Relaxed structures: Fe7Ni

One point defect at a time was put into Fe7Ni: Fe vacancy (site 4 of 4); Ni vacancy; Fe-on-Ni antisite. The perfect cell has 32 atoms. Its lattice was held, and the atoms relaxed.

Fe7Ni (Cmmm), spin-polarized, relaxed in PBEsol:
{"group": "Cmmm", "cell": {"a": 5.6, "b": 7.939, "c": 3.964}, "sites": [["Fe", "2c", 0, 0.5, 0.5], ["Fe", "4f", 0.25, 0.25, 0.5], ["Fe", "4g", 0.2454, 0.5, 0], ["Fe", "4i", 0, 0.2482, 0], ["Ni", "2d", 0, 0, 0.5]]}

A neutral Fe vacancy (site 4 of 4) in Fe7Ni (Cmmm), 32-atom cell, spin-polarized, relaxed in PBEsol:
{"group": "C2/m", "cell": {"a": 11.2, "b": 7.928, "c": 9.716, "beta": 125.2}, "sites": [["Fe", "2a", 0, 0, 0], ["Fe", "2b", 0, 0.5, 0], ["Fe", "2c", 0, 0, 0.5], ["Fe", "4i", 0.0009, 0.5, 0.2559], ["Fe", "4i", 0.0018, 0, 0.7509], ["Fe", "4i", 0.2458, 0, 0.4989], ["Fe", "4i", 0.2485, 0.5, 0.9965], ["Fe", "8j", 0.1226, 0.2567, 0.5001], ["Fe", "8j", 0.124, 0.2503, 0.2525], ["Fe", "8j", 0.1245, 0.2506, 0.7518], ["Fe", "8j", 0.1246, 0.2504, 0.0005], ["Ni", "4i", 0.2469, 0.5, 0.7448], ["Ni", "4i", 0.25, 0, 0.7512]]}

A neutral Ni vacancy in Fe7Ni (Cmmm), 32-atom cell, spin-polarized, relaxed in PBEsol:
{"group": "Fmmm", "cell": {"a": 7.928, "b": 11.2, "c": 15.879}, "sites": [["Fe", "8h", 0, 0.2446, 0], ["Fe", "8i", 0, 0, 0.2518], ["Fe", "16j", 0.25, 0.25, 0.1249], ["Fe", "16k", 0.25, 0.1236, 0.25], ["Fe", "16m", 0, 0.1216, 0.3802], ["Fe", "16m", 0, 0.1248, 0.1256], ["Fe", "16n", 0.248, 0, 0.1254], ["Fe", "16o", 0.2402, 0.1233, 0.5], ["Ni", "4a", 0, 0, 0], ["Ni", "8c", 0, 0.25, 0.25]]}

A neutral Fe-on-Ni antisite in Fe7Ni (Cmmm), 32-atom cell, spin-polarized, relaxed in PBEsol:
{"group": "Fmmm", "cell": {"a": 7.928, "b": 11.2, "c": 15.879}, "sites": [["Fe", "4b", 0, 0, 0.5], ["Fe", "8h", 0, 0.248, 0], ["Fe", "8i", 0, 0, 0.2504], ["Fe", "16j", 0.25, 0.25, 0.1256], ["Fe", "16k", 0.25, 0.123, 0.25], ["Fe", "16m", 0, 0.1246, 0.3758], ["Fe", "16m", 0, 0.125, 0.1253], ["Fe", "16n", 0.2491, 0, 0.1245], ["Fe", "16o", 0.2482, 0.1264, 0.5], ["Ni", "4a", 0, 0, 0], ["Ni", "8c", 0, 0.25, 0.25]]}
